Crystal record: RePd4Ag (Pmmm)

This crystal was derived from MoPd4Ag (Pmmm) by replacing Mo by Re.

Method
Structure relaxed by r2SCAN in the program VASP. Relaxed separately: PBEsol (GPAW), the machine-learned potential MACE-MPA-0 and BEEF-vdW (VASP).

Computing times, on virtual CPUs of a shared Intel Xeon server
Method | k-points | One run
r2SCAN (VASP) | 14×10×5 | not given
r2SCAN (GPAW) | 14×10×5 | 4.2 min on 8 CPUs
PBEsol (GPAW) | 14×10×5 | 2.1 min on 6 CPUs
BEEF-vdW (VASP) | 14×10×5 | not given
MACE-MPA-0 | n/a | under 1 s on 1 CPU
One run is the wall time to compute the 6-atom cell from scratch, at fixed geometry with those k-points, plus any analysis of its bands, orbitals and charges, which differs between methods.

A machine-learned potential finds that this structure, once disturbed, distorts and gains at least 9 meV per atom. BEEF-vdW is a GGA with nonlocal correlation for dispersion forces, fitted with surface chemistry in mind. The density of states is a broadened average over interpolated bands, and can be 20% or more from the value at the Fermi level itself.

Structure
The crystal is orthorhombic (Pmmm). Its primitive cell in POSCAR format:
RePd4Ag
1.0
0 -2.7456 0
0 0 3.9787
-8.2985 0 0
Re Pd Ag
1 4 1
Direct
0 0 0
0 0 0.321
0 0 0.679
0.5 0.5 0.1579
0.5 0.5 0.8421
0.5 0.5 0.5

Properties
Formation energy (eV/atom): r2SCAN gives 0.033, MACE-MPA-0 gives 0.021, BEEF-vdW gives 0.053
Volume per atom (Å³): r2SCAN gives 15.11, PBEsol gives 14.74, MACE-MPA-0 gives 15.52, BEEF-vdW gives 15.77
Bulk modulus (GPa): MACE-MPA-0 gives 169
Density of states at E_F (states/eV per atom): r2SCAN gives 0.64, PBEsol gives 0.68, BEEF-vdW gives 0.73

It has no band gap in r2SCAN, and the states at the Fermi level are mainly Pd d and Re d.

Stability
At 0 K, MACE-MPA-0 finds it unstable, with imaginary vibration in a supercell of 48 atoms (down to 70i cm⁻¹). In r2SCAN it is unstable against its elements.